Mg4AgAl (I422)

This crystal was modelled from Mg4PdAl (I422) by replacing Pd by Ag.

Our DFT code relaxed the cell in r2SCAN, with our DFT code's soft PAW datasets, plane waves to 500 eV, Gaussian smearing of 0.1 eV. A copy was also relaxed with PBEsol (our DFT code).

Computing times, on virtual CPUs of a shared AMD EPYC server
Method | k-points | One run
r2SCAN (our DFT code) | 9×9×9 | 64 s on 1 CPU
PBEsol (our DFT code) | 9×9×9 | 43 s on 1 CPU
SCAN (VASP) | 9×9×9 | not given
HSE06 (our DFT code) | 7×7×7 | 75 s on 4 CPUs
One run is the wall time to compute the 6-atom cell from scratch, at fixed geometry with those k-points, plus any analysis of its bands, orbitals and charges, which differs between methods.

The plasma energy is the unscreened one, from the bands' slopes on the Fermi surface, which was sampled on a fine grid of its own, and not on the k-mesh. It is not the plasmon's energy, which is shifted by transitions between bands. Among metals that have been measured, Drude fits to optical data mostly come within 10% of such values for simple and noble metals. They are up to about 40% lower for transition metals and their compounds, and lower still for strongly correlated ones. The mean over directions is a root mean square. The resistivity is only the part that phonons cause in a perfect, ordered crystal, by the Boltzmann equation with harmonic phonons and no thermal expansion. In tests, half of 74 compounds measured 1.1 to 2 times r2SCAN's value, or 1.2 to 2.1 times PBEsol's, in part from their defects. A quarter measured more, carbides often several times as much, and a few about a third less than was computed. The mean over directions is the inverse of the mean conductivity, and is near a polycrystal's value.

Property | r2SCAN | PBEsol
Formation energy (eV/atom) | −0.062 | −0.080
Volume per atom (Å³) | 20.61 | 20.47
Resistivity from phonons at 300 K (mean over directions), in μΩ cm | n/a | 9.74
Drude plasma energy (mean over directions), in eV | 6.27 | 6.46

It has no band gap in r2SCAN. It has none in HSE06 either.

At 0 K, PBEsol finds no imaginary vibration in a supercell of 48 atoms.

The crystal is tetragonal (I422). Its primitive cell in POSCAR format:
Mg4AgAl
1.0
-3.388 3.388 2.6935
3.388 -3.388 2.6935
3.388 3.388 -2.6935
Mg Al Ag
4 1 1
Direct
0.0885 0.5885 0.1769
0.5885 0.4115 0.5
0.4115 0.9115 0.8231
0.9115 0.0885 0.5
0.5 0.5 0
0 0 0